Relaxed structures: GeSi13

In GeSi13, one Si atom in 39 (site 5 of 13) was replaced by Al, P or As. All runs used one cell of 42 atoms, in which the atoms and the lattice relaxed.

GeSi13 (R3m), relaxed in PBE (GPAW):
{"group": "R3m", "cell": {"a": 3.885, "c": 66.598}, "sites": [["Ge", "3a", 0, 0, 0.6071], ["Si", "3a", 0, 0, 0.0361], ["Si", "3a", 0, 0, 0.0717], ["Si", "3a", 0, 0, 0.1782], ["Si", "3a", 0, 0, 0.2138], ["Si", "3a", 0, 0, 0.322], ["Si", "3a", 0, 0, 0.3576], ["Si", "3a", 0, 0, 0.4642], ["Si", "3a", 0, 0, 0.4998], ["Si", "3a", 0, 0, 0.6436], ["Si", "3a", 0, 0, 0.7501], ["Si", "3a", 0, 0, 0.7857], ["Si", "3a", 0, 0, 0.8923], ["Si", "3a", 0, 0, 0.9278]]}

Al substituting for Si (site 5 of 13) in GeSi13 (R3m), 1 in 39, relaxed in PBE (GPAW):
42
Lattice="-5.8441 -3.3741 0.0031 5.8442 -3.3742 -0.0015 1.9393 1.1196 22.2118" pbc="T T T"
Si 1.947 -5.623 0.759
Si -0.002 -2.25 0.768
Si 3.896 -2.25 0.757
Si 0 -4.501 1.536
Si 3.895 -4.498 1.535
Si 1.949 -1.124 1.528
Ge -0.002 -4.501 3.97
Ge 3.894 -4.499 3.969
Ge 1.947 -1.125 3.959
Si -1.951 -3.376 4.806
Si 1.946 -3.371 4.804
Si 0.002 -0.003 4.804
Si -1.956 -3.379 7.174
Si 1.946 -3.369 7.172
Si 0.004 -0.005 7.172
Si 1.946 -5.613 7.946
Si -0.011 -2.256 7.948
Si 3.904 -2.256 7.945
Si 1.945 -5.622 10.322
Si -0.005 -2.253 10.324
Si 3.896 -2.253 10.321
Si 1.947 -1.125 11.046
Si -0.002 -4.5 11.124
Si -1.95 -1.126 11.124
Si -0.006 -4.503 13.515
Si -1.954 -1.128 13.515
Al 1.942 -1.128 13.496
Si 1.943 -3.436 14.296
Si -1.901 -3.347 14.296
Si 5.789 -3.348 14.294
Si -1.943 -3.371 16.664
Si 1.939 -3.397 16.664
Si 5.82 -3.371 16.662
Si -3.905 -2.264 17.45
Si 0 -2.25 17.447
Si 3.879 -2.249 17.447
Si -3.905 -2.261 19.823
Si -0.005 -2.252 19.821
Si 3.882 -2.251 19.82
Si -0.008 -4.504 20.595
Si -1.957 -1.129 20.595
Si 1.939 -1.13 20.608

P substituting for Si (site 5 of 13) in GeSi13 (R3m), 1 in 39, relaxed in PBE (GPAW):
42
Lattice="-5.8245 -3.3628 -0.0007 5.8202 -3.3553 0.0004 1.9435 1.1221 22.1282" pbc="T T T"
Si -0.001 -2.239 0.744
Si -3.883 -2.242 0.75
Si 3.88 -2.237 0.751
Si -0.004 -4.478 1.528
Si -1.942 -1.122 1.528
Si 1.939 -1.119 1.532
Ge -0.002 -4.478 3.956
Ge -1.941 -1.121 3.956
Ge 1.94 -1.119 3.964
Si -1.941 -3.359 4.805
Si 1.938 -3.362 4.807
Si 5.817 -3.354 4.807
Si -1.939 -3.358 7.169
Si 1.94 -3.362 7.169
Si 5.817 -3.352 7.169
Si -3.883 -2.253 7.95
Si 0.008 -2.234 7.95
Si 3.87 -2.231 7.951
Si -3.88 -2.24 10.32
Si -0.002 -2.24 10.323
Si 3.883 -2.235 10.321
Si -0.002 -4.48 11.072
Si 3.878 -4.475 11.072
Si 1.941 -1.118 11.101
Si 0.004 -4.482 13.416
Si 3.879 -4.469 13.417
P 1.943 -1.117 13.455
Si -1.938 -3.358 14.213
Si 1.936 -3.353 14.217
Si 0.003 -0.005 14.217
Si -1.954 -3.366 16.575
Si 1.941 -3.339 16.576
Si 0.017 -0.007 16.576
Si 1.939 -5.59 17.349
Si -0.006 -2.242 17.35
Si 3.887 -2.239 17.35
Si 1.939 -5.59 19.721
Si -0.004 -2.241 19.724
Si 3.887 -2.239 19.721
Si -0.002 -4.478 20.51
Si -1.941 -1.121 20.51
Si 1.942 -1.117 20.497

As substituting for Si (site 5 of 13) in GeSi13 (R3m), 1 in 39, relaxed in PBE (GPAW):
42
Lattice="-5.8357 -3.3692 -0.0026 5.8334 -3.3652 0.0013 1.9527 1.1274 22.1838" pbc="T T T"
Si -3.89 -2.246 0.753
Si -0.001 -2.245 0.757
Si 3.889 -2.244 0.756
Si -0.002 -4.49 1.533
Si -1.946 -1.124 1.533
Si 1.945 -1.121 1.533
Ge -0.001 -4.49 3.963
Ge -1.945 -1.123 3.963
Ge 1.945 -1.121 3.964
Si -1.946 -3.368 4.806
Si 1.943 -3.367 4.808
Si -0.001 0 4.808
Si -1.945 -3.367 7.17
Si 1.945 -3.366 7.171
Si 0.001 0.001 7.171
Si -3.89 -2.249 7.947
Si 0.003 -2.243 7.948
Si 3.887 -2.241 7.95
Si 1.947 -5.598 10.318
Si -0.008 -2.249 10.32
Si 3.903 -2.247 10.32
Si 1.948 -1.12 11.035
Si 0.001 -4.49 11.093
Si 3.89 -4.486 11.095
Si 0.008 -4.491 13.449
Si 3.892 -4.48 13.45
As 1.952 -1.117 13.487
Si 1.947 -3.44 14.287
Si -1.869 -3.324 14.282
Si 5.771 -3.326 14.288
Si -1.939 -3.364 16.641
Si 1.951 -3.36 16.644
Si 0.01 0.003 16.644
Si -3.883 -2.243 17.413
Si 0.007 -2.24 17.414
Si 3.895 -2.239 17.415
Si -3.883 -2.242 19.785
Si 0.007 -2.24 19.788
Si 3.897 -2.239 19.788
Si 0.006 -4.486 20.567
Si -1.938 -1.119 20.567
Si 1.952 -1.117 20.568
